Relaxed structures: Au2Cu2In3Sn

Superlattices of Au2Cu2In3Sn and Au2Pd2In3Sn were built with (010) interfaces. Each has n planes of Cu and then n of Pd, and n was varied. Indices refer to the conventional cell of the ordered crystal (Pmm2). Each stands free: its atoms and lattice relaxed, so the two kinds of layer share one in-plane lattice. The two pure crystals are given unstrained, in the same structure.

Au2CuPdIn3Sn (Pmm2), 3 + 3 superlattice, relaxed in PBE:
{"group": "Pmm2", "cell": {"a": 3.602, "b": 12.899, "c": 10.565}, "sites": [["Au", "1c", 0.5, 0, 0.9101], ["Au", "1d", 0.5, 0.5, 0.0923], ["Au", "2h", 0.5, 0.1693, 0.092], ["Au", "2h", 0.5, 0.3352, 0.9105], ["Cu", "1b", 0, 0.5, 0.5739], ["Cu", "2g", 0, 0.339, 0.4244], ["In", "1a", 0, 0, 0.1516], ["In", "1b", 0, 0.5, 0.8345], ["In", "1c", 0.5, 0, 0.6347], ["In", "2g", 0, 0.1675, 0.8389], ["In", "2g", 0, 0.335, 0.1623], ["In", "2h", 0.5, 0.335, 0.6392], ["Pd", "1a", 0, 0, 0.4114], ["Pd", "2g", 0, 0.1719, 0.577], ["Sn", "1d", 0.5, 0.5, 0.3681], ["Sn", "2h", 0.5, 0.1669, 0.3673]]}
